Relaxed structures: Ga2AlAs3

In Ga2AlAs3, every As atom was replaced by P or Sb. Each began in the structure of Ga2AlAs3, and the atoms and the lattice relaxed within its symmetry.

Ga2AlAs3 (P3m1), relaxed in LDA (VASP):
{"group": "P3m1", "cell": {"a": 3.965, "c": 19.599}, "sites": [["Al", "1b", "1/3", "2/3", 0.3332], ["Al", "1b", "1/3", "2/3", 0.9994], ["As", "1b", "1/3", "2/3", 0.1247], ["As", "1b", "1/3", "2/3", 0.4584], ["As", "1b", "1/3", "2/3", 0.7912], ["As", "1c", "2/3", "1/3", 0.2913], ["As", "1c", "2/3", "1/3", 0.625], ["As", "1c", "2/3", "1/3", 0.9575], ["Ga", "1b", "1/3", "2/3", 0.6667], ["Ga", "1c", "2/3", "1/3", 0.1669], ["Ga", "1c", "2/3", "1/3", 0.5006], ["Ga", "1c", "2/3", "1/3", 0.8331]]}

Ga2AlP3 (P3m1), relaxed in HSE06 (our DFT code):
{"group": "P3m1", "cell": {"a": 3.858, "c": 19.046}, "sites": [["Al", "1b", "1/3", "2/3", 0.3331], ["Al", "1b", "1/3", "2/3", 0.9996], ["Ga", "1b", "1/3", "2/3", 0.6666], ["Ga", "1c", "2/3", "1/3", 0.1668], ["Ga", "1c", "2/3", "1/3", 0.5001], ["Ga", "1c", "2/3", "1/3", 0.8333], ["P", "1b", "1/3", "2/3", 0.1246], ["P", "1b", "1/3", "2/3", 0.458], ["P", "1b", "1/3", "2/3", 0.7914], ["P", "1c", "2/3", "1/3", 0.2915], ["P", "1c", "2/3", "1/3", 0.6249], ["P", "1c", "2/3", "1/3", 0.9581]]}

Ga2AlP3 (P3m1), relaxed in r2SCAN (our DFT code):
{"group": "P3m1", "cell": {"a": 3.851, "c": 19.035}, "sites": [["Al", "1b", "1/3", "2/3", 0.3332], ["Al", "1b", "1/3", "2/3", 0.9995], ["Ga", "1b", "1/3", "2/3", 0.6667], ["Ga", "1c", "2/3", "1/3", 0.1669], ["Ga", "1c", "2/3", "1/3", 0.5004], ["Ga", "1c", "2/3", "1/3", 0.8331], ["P", "1b", "1/3", "2/3", 0.1245], ["P", "1b", "1/3", "2/3", 0.4582], ["P", "1b", "1/3", "2/3", 0.7912], ["P", "1c", "2/3", "1/3", 0.2914], ["P", "1c", "2/3", "1/3", 0.6249], ["P", "1c", "2/3", "1/3", 0.9577]]}

Ga2AlP3 (P3m1), relaxed in LDA (VASP):
{"group": "P3m1", "cell": {"a": 3.815, "c": 18.865}, "sites": [["Al", "1b", "1/3", "2/3", 0.3335], ["Al", "1b", "1/3", "2/3", 0.9994], ["Ga", "1b", "1/3", "2/3", 0.6667], ["Ga", "1c", "2/3", "1/3", 0.1669], ["Ga", "1c", "2/3", "1/3", 0.5008], ["Ga", "1c", "2/3", "1/3", 0.8328], ["P", "1b", "1/3", "2/3", 0.1247], ["P", "1b", "1/3", "2/3", 0.4588], ["P", "1b", "1/3", "2/3", 0.7911], ["P", "1c", "2/3", "1/3", 0.2912], ["P", "1c", "2/3", "1/3", 0.6251], ["P", "1c", "2/3", "1/3", 0.9571]]}

Ga2AlSb3 (P3m1), relaxed in HSE06 (our DFT code):
{"group": "P3m1", "cell": {"a": 4.336, "c": 21.426}, "sites": [["Al", "1b", "1/3", "2/3", 0.3333], ["Al", "1b", "1/3", "2/3", 0.9996], ["Ga", "1b", "1/3", "2/3", 0.6667], ["Ga", "1c", "2/3", "1/3", 0.1668], ["Ga", "1c", "2/3", "1/3", 0.5005], ["Ga", "1c", "2/3", "1/3", 0.8329], ["Sb", "1b", "1/3", "2/3", 0.1248], ["Sb", "1b", "1/3", "2/3", 0.4585], ["Sb", "1b", "1/3", "2/3", 0.7912], ["Sb", "1c", "2/3", "1/3", 0.2912], ["Sb", "1c", "2/3", "1/3", 0.625], ["Sb", "1c", "2/3", "1/3", 0.9575]]}

Ga2AlP3 (P3m1), held on the lattice of Ga2AlAs3, relaxed in HSE06 (our DFT code):
{"group": "P3m1", "cell": {"a": 4.008, "c": 19.792}, "sites": [["Al", "1b", "1/3", "2/3", 0.3329], ["Al", "1b", "1/3", "2/3", 0.9997], ["Ga", "1b", "1/3", "2/3", 0.6665], ["Ga", "1c", "2/3", "1/3", 0.1667], ["Ga", "1c", "2/3", "1/3", 0.4998], ["Ga", "1c", "2/3", "1/3", 0.8334], ["P", "1b", "1/3", "2/3", 0.1246], ["P", "1b", "1/3", "2/3", 0.4578], ["P", "1b", "1/3", "2/3", 0.7916], ["P", "1c", "2/3", "1/3", 0.2917], ["P", "1c", "2/3", "1/3", 0.6248], ["P", "1c", "2/3", "1/3", 0.9585]]}

Ga2AlP3 (P3m1), held on the lattice of Ga2AlAs3, relaxed in PBEsol (our DFT code):
{"group": "P3m1", "cell": {"a": 3.994, "c": 19.733}, "sites": [["Al", "1b", "1/3", "2/3", 0.333], ["Al", "1b", "1/3", "2/3", 0.9995], ["Ga", "1b", "1/3", "2/3", 0.6666], ["Ga", "1c", "2/3", "1/3", 0.1668], ["Ga", "1c", "2/3", "1/3", 0.5002], ["Ga", "1c", "2/3", "1/3", 0.8332], ["P", "1b", "1/3", "2/3", 0.1247], ["P", "1b", "1/3", "2/3", 0.4582], ["P", "1b", "1/3", "2/3", 0.7914], ["P", "1c", "2/3", "1/3", 0.2916], ["P", "1c", "2/3", "1/3", 0.625], ["P", "1c", "2/3", "1/3", 0.958]]}

Ga2AlP3 (P3m1), held on the lattice of Ga2AlAs3, relaxed in r2SCAN (our DFT code):
{"group": "P3m1", "cell": {"a": 3.998, "c": 19.766}, "sites": [["Al", "1b", "1/3", "2/3", 0.3329], ["Al", "1b", "1/3", "2/3", 0.9995], ["Ga", "1b", "1/3", "2/3", 0.6666], ["Ga", "1c", "2/3", "1/3", 0.1668], ["Ga", "1c", "2/3", "1/3", 0.5001], ["Ga", "1c", "2/3", "1/3", 0.8333], ["P", "1b", "1/3", "2/3", 0.1246], ["P", "1b", "1/3", "2/3", 0.458], ["P", "1b", "1/3", "2/3", 0.7914], ["P", "1c", "2/3", "1/3", 0.2917], ["P", "1c", "2/3", "1/3", 0.6249], ["P", "1c", "2/3", "1/3", 0.9582]]}

Ga2AlP3 (P3m1), held on the lattice of Ga2AlAs3, relaxed in LDA (VASP):
{"group": "P3m1", "cell": {"a": 3.965, "c": 19.599}, "sites": [["Al", "1b", "1/3", "2/3", 0.3331], ["Al", "1b", "1/3", "2/3", 0.9993], ["Ga", "1b", "1/3", "2/3", 0.6666], ["Ga", "1c", "2/3", "1/3", 0.1668], ["Ga", "1c", "2/3", "1/3", 0.5005], ["Ga", "1c", "2/3", "1/3", 0.833], ["P", "1b", "1/3", "2/3", 0.1248], ["P", "1b", "1/3", "2/3", 0.4586], ["P", "1b", "1/3", "2/3", 0.7913], ["P", "1c", "2/3", "1/3", 0.2914], ["P", "1c", "2/3", "1/3", 0.6251], ["P", "1c", "2/3", "1/3", 0.9576]]}
